Crystal record: Ge2SbPTe6 (Pm)

This crystal was derived from GeSbTe3 (P21/m) by replacing 50% of the Sb by P in an ordered pattern.

The geometry is from r2SCAN+rVV10 (VASP, 500 eV cutoff) under symmetry constraints. Single-point runs followed with the hybrid HSE06 (VASP) and LDA (GPAW). Values from rev-vdW-DF2 (VASP) follow a separate relaxation.

Computing times, on virtual CPUs of a shared Intel Xeon server
Method | k-points | One run
r2SCAN+rVV10 (VASP) | 4×7×3 | not given
rev-vdW-DF2 (VASP) | 4×7×3 | not given
LDA (GPAW) | 4×7×3 | 3 min on 2 CPUs
revTPSS (VASP) | 4×7×3 | not given
MS-B86bl (VASP) | 4×7×3 | not given
HSE06 (VASP) | 6×8×4 | not given
One run is the wall time to compute the 10-atom cell from scratch, at fixed geometry with those k-points, plus any analysis of its bands, orbitals and charges, which differs between methods. HSE06 (VASP) takes its exact exchange from every second k-point along each axis.

The formation energy's elemental references include orthorhombic P. HSE06 tends to make a metal's bands too wide and its moments too large, so a GGA is often nearer to measurement. The density of states is a broadened average over interpolated bands, and can be 20% or more from the value at the Fermi level itself.

The crystal is monoclinic (Pm). Its primitive cell in POSCAR format:
Ge2SbPTe6
1.0
0 6.9214 -0.056
-4.0462 0 0
0 0.0168 10.1946
Ge P Sb Te
2 1 1 6
Direct
0.0857 0.75 0.1911
0.9165 0.25 0.8061
0.4106 0.75 0.8179
0.5849 0.25 0.1826
0.0929 0.75 0.6587
0.933 0.25 0.3491
0.4097 0.75 0.3561
0.5669 0.25 0.6648
0.7523 0.75 0.9871
0.2474 0.25 0.9865

Method | Formation energy (eV/atom) | Volume per atom (Å³) | Density of states within 0.4 eV of E_F (states/eV per atom)
r2SCAN+rVV10 | 0.027 | 28.55 | 0.43
HSE06 | n/a | n/a | 0.35
rev-vdW-DF2 | 0.003 | 28.59 | 0.49
LDA | n/a | n/a | 0.49

It has no band gap in r2SCAN+rVV10, and the states at the Fermi level are mainly Te p. It has none in HSE06 either.

In r2SCAN+rVV10 it is unstable against its elements.